LiYbAg2P2 (P-3m1)

LiYbAg2P2 was derived from LiYbCu2P2 (P-3m1) by replacing Cu by Ag.

How was it computed?
r2SCAN: meta-GGA DFT (our DFT code), gave the structure
PBEsol: plane-wave DFT (our DFT code), relaxed for itself
PET-OMat-S: machine-learned potential, relaxed for itself

Computing times, on virtual CPUs of a shared Intel Xeon server
Method | k-points | One run
r2SCAN (our DFT code) | 11×11×6 | 2.8 min on 1 CPU
PBEsol (our DFT code) | 11×11×6 | 74 s on 1 CPU
r2SCAN+rVV10 (our DFT code) | 11×11×6 | 98 s on 1 CPU
PET-OMat-S | n/a | under 1 s on 1 CPU
One run is the wall time to compute the 6-atom cell from scratch, at fixed geometry with those k-points, plus any analysis of its bands, orbitals and charges, which differs between methods.

The formation energy's elemental references include orthorhombic P. The density of states is a broadened average over interpolated bands, and can be 20% or more from the value at the Fermi level itself.

Where are the atoms?
{"space_group": "P-3m1 (No. 164)", "abc_angstrom": [4.227, 4.227, 6.763], "angles": [90, 90, 120], "sites": [["Li", "1a", 0, 0, 0], ["P", "2d", 0.6667, 0.3333, 0.2629], ["Ag", "2d", 0.3333, 0.6667, 0.1654], ["Yb", "1b", 0, 0, 0.5]]}

What does the calculation predict?
Formation energy (eV/atom): r2SCAN gives −0.653, PBEsol gives −0.617, PET-OMat-S gives −0.638
Volume per atom (Å³): r2SCAN gives 17.44, PBEsol gives 16.73, PET-OMat-S gives 17.34
Bulk modulus (GPa): r2SCAN gives 76, PBEsol gives 82, PET-OMat-S gives 79
Density of states at E_F (states/eV per atom): r2SCAN gives 0.97, PBEsol gives 1.04

It has no band gap in r2SCAN, and the states at the Fermi level are mainly Yb f. LDA in the program VASP disagrees on the density of states at E_F, giving 0.03 states/eV per atom. BEEF-vdW typically makes a semiconductor's gap 0.9 eV too narrow. BEEF-vdW in the program VASP disagrees on the band gap, giving 0.35 eV.

What is known of its stability?
At 0 K, PBEsol finds no imaginary vibration at the zone centre.